Relaxed structures: SnSSe

Sheets with different numbers of (0001) layers were taken from layered SnSSe, stacked as in the bulk. Indices refer to the conventional cell of the ordered crystal (P3m1). Each sheet stands free in vacuum, and its atoms and in-plane lattice relaxed.

A sheet of SnSSe (P3m1), 2 layers, relaxed in PBE+D3(BJ) (GPAW):
6
Lattice="3.7436 0 0 -1.8718 3.242 0 0 0 21.9337" pbc="T T F"
Se 0 2.161 6.489
Sn 0 0 8.107
S 1.872 1.081 9.565
S 0 2.161 12.37
Sn 1.872 1.081 13.829
Se 0 0 15.445

A sheet of SnSSe (P3m1), 5 layers, relaxed in PBE+D3(BJ) (GPAW):
15
Lattice="3.7456 0 0 -1.8728 3.2438 0 0 0 39.7637" pbc="T T F"
Se 0 2.163 6.498
Sn 0 0 8.115
S 1.873 1.081 9.572
S 0 2.163 12.365
Sn 1.873 1.081 13.823
Se 0 0 15.439
Se 0 2.163 18.342
Sn 0 0 19.96
S 1.873 1.081 21.414
S 0 2.163 24.202
Sn 1.873 1.081 25.66
Se 0 0 27.276
Se 0 2.163 30.192
Sn 0 0 31.811
S 1.873 1.081 33.269
